Relaxed structures: Mg2PdNi

In Mg2PdNi, every Pd atom was replaced by Li, Zn or Au. Each began in the structure of Mg2PdNi, and the atoms and the lattice relaxed within its symmetry.

Mg2PdNi (P4/mmm), relaxed in r2SCAN (our DFT code):
{"group": "P4/mmm", "cell": {"a": 4.219, "c": 3.314}, "sites": [["Mg", "2e", 0, 0.5, 0.5], ["Ni", "1a", 0, 0, 0], ["Pd", "1c", 0.5, 0.5, 0]]}

Mg2PdNi (P4/mmm), relaxed in LDA (VASP):
{"group": "P4/mmm", "cell": {"a": 4.131, "c": 3.307}, "sites": [["Mg", "2e", 0, 0.5, 0.5], ["Ni", "1a", 0, 0, 0], ["Pd", "1c", 0.5, 0.5, 0]]}

Mg2PdNi (P4/mmm), relaxed in rMS-RPBEl (VASP):
{"group": "P4/mmm", "cell": {"a": 4.248, "c": 3.349}, "sites": [["Mg", "2e", 0, 0.5, 0.5], ["Ni", "1a", 0, 0, 0], ["Pd", "1c", 0.5, 0.5, 0]]}

Mg2PdNi (P4/mmm), relaxed in TPSS (VASP):
{"group": "P4/mmm", "cell": {"a": 4.22, "c": 3.351}, "sites": [["Mg", "2e", 0, 0.5, 0.5], ["Ni", "1a", 0, 0, 0], ["Pd", "1c", 0.5, 0.5, 0]]}

Mg2LiNi (P4/mmm), relaxed in PBEsol (our DFT code):
{"group": "P4/mmm", "cell": {"a": 4.447, "c": 3.15}, "sites": [["Li", "1c", 0.5, 0.5, 0], ["Mg", "2e", 0, 0.5, 0.5], ["Ni", "1a", 0, 0, 0]]}

Mg2LiNi (P4/mmm), relaxed in LDA (VASP):
{"group": "P4/mmm", "cell": {"a": 4.375, "c": 3.122}, "sites": [["Li", "1c", 0.5, 0.5, 0], ["Mg", "2e", 0, 0.5, 0.5], ["Ni", "1a", 0, 0, 0]]}

Mg2LiNi (P4/mmm), relaxed in rMS-RPBEl (VASP):
{"group": "P4/mmm", "cell": {"a": 4.512, "c": 3.217}, "sites": [["Li", "1c", 0.5, 0.5, 0], ["Mg", "2e", 0, 0.5, 0.5], ["Ni", "1a", 0, 0, 0]]}

Mg2LiNi (P4/mmm), relaxed in TPSS (VASP):
{"group": "P4/mmm", "cell": {"a": 4.483, "c": 3.162}, "sites": [["Li", "1c", 0.5, 0.5, 0], ["Mg", "2e", 0, 0.5, 0.5], ["Ni", "1a", 0, 0, 0]]}

Mg2ZnNi (P4/mmm), unstable to distortion according to a learned potential, relaxed in PBEsol (our DFT code):
{"group": "P4/mmm", "cell": {"a": 4.329, "c": 3.238}, "sites": [["Mg", "2e", 0, 0.5, 0.5], ["Ni", "1a", 0, 0, 0], ["Zn", "1c", 0.5, 0.5, 0]]}

Mg2ZnNi (P4/mmm), unstable to distortion according to a learned potential, relaxed in LDA (VASP):
{"group": "P4/mmm", "cell": {"a": 4.261, "c": 3.207}, "sites": [["Mg", "2e", 0, 0.5, 0.5], ["Ni", "1a", 0, 0, 0], ["Zn", "1c", 0.5, 0.5, 0]]}

Mg2ZnNi (P4/mmm), unstable to distortion according to a learned potential, relaxed in rMS-RPBEl (VASP):
{"group": "P4/mmm", "cell": {"a": 4.401, "c": 3.275}, "sites": [["Mg", "2e", 0, 0.5, 0.5], ["Ni", "1a", 0, 0, 0], ["Zn", "1c", 0.5, 0.5, 0]]}

Mg2ZnNi (P4/mmm), unstable to distortion according to a learned potential, relaxed in TPSS (VASP):
{"group": "P4/mmm", "cell": {"a": 4.354, "c": 3.254}, "sites": [["Mg", "2e", 0, 0.5, 0.5], ["Ni", "1a", 0, 0, 0], ["Zn", "1c", 0.5, 0.5, 0]]}

Mg2AuNi (P4/mmm), relaxed in r2SCAN (our DFT code):
{"group": "P4/mmm", "cell": {"a": 4.281, "c": 3.411}, "sites": [["Au", "1c", 0.5, 0.5, 0], ["Mg", "2e", 0, 0.5, 0.5], ["Ni", "1a", 0, 0, 0]]}

Mg2AuNi (P4/mmm), relaxed in PBEsol (our DFT code):
{"group": "P4/mmm", "cell": {"a": 4.256, "c": 3.421}, "sites": [["Au", "1c", 0.5, 0.5, 0], ["Mg", "2e", 0, 0.5, 0.5], ["Ni", "1a", 0, 0, 0]]}

Mg2AuNi (P4/mmm), relaxed in LDA (VASP):
{"group": "P4/mmm", "cell": {"a": 4.205, "c": 3.384}, "sites": [["Au", "1c", 0.5, 0.5, 0], ["Mg", "2e", 0, 0.5, 0.5], ["Ni", "1a", 0, 0, 0]]}

Mg2AuNi (P4/mmm), relaxed in rMS-RPBEl (VASP):
{"group": "P4/mmm", "cell": {"a": 4.308, "c": 3.437}, "sites": [["Au", "1c", 0.5, 0.5, 0], ["Mg", "2e", 0, 0.5, 0.5], ["Ni", "1a", 0, 0, 0]]}

Mg2AuNi (P4/mmm), relaxed in TPSS (VASP):
{"group": "P4/mmm", "cell": {"a": 4.298, "c": 3.43}, "sites": [["Au", "1c", 0.5, 0.5, 0], ["Mg", "2e", 0, 0.5, 0.5], ["Ni", "1a", 0, 0, 0]]}

Mg2LiNi (P4/mmm), held on the lattice of Mg2PdNi, spin-polarized, relaxed in r2SCAN (our DFT code):
{"group": "P4/mmm", "cell": {"a": 4.218, "c": 3.314}, "sites": [["Li", "1c", 0.5, 0.5, 0], ["Mg", "2e", 0, 0.5, 0.5], ["Ni", "1a", 0, 0, 0]]}

Mg2LiNi (P4/mmm), held on the lattice of Mg2PdNi, spin-polarized, relaxed in PBEsol (our DFT code):
{"group": "P4/mmm", "cell": {"a": 4.185, "c": 3.339}, "sites": [["Li", "1c", 0.5, 0.5, 0], ["Mg", "2e", 0, 0.5, 0.5], ["Ni", "1a", 0, 0, 0]]}

Mg2LiNi (P4/mmm), held on the lattice of Mg2PdNi, spin-polarized, relaxed in LDA (VASP):
{"group": "P4/mmm", "cell": {"a": 4.131, "c": 3.307}, "sites": [["Li", "1c", 0.5, 0.5, 0], ["Mg", "2e", 0, 0.5, 0.5], ["Ni", "1a", 0, 0, 0]]}

Mg2LiNi (P4/mmm), held on the lattice of Mg2PdNi, spin-polarized, relaxed in rMS-RPBEl (VASP):
{"group": "P4/mmm", "cell": {"a": 4.248, "c": 3.349}, "sites": [["Li", "1c", 0.5, 0.5, 0], ["Mg", "2e", 0, 0.5, 0.5], ["Ni", "1a", 0, 0, 0]]}

Mg2LiNi (P4/mmm), held on the lattice of Mg2PdNi, spin-polarized, relaxed in TPSS (VASP):
{"group": "P4/mmm", "cell": {"a": 4.22, "c": 3.351}, "sites": [["Li", "1c", 0.5, 0.5, 0], ["Mg", "2e", 0, 0.5, 0.5], ["Ni", "1a", 0, 0, 0]]}
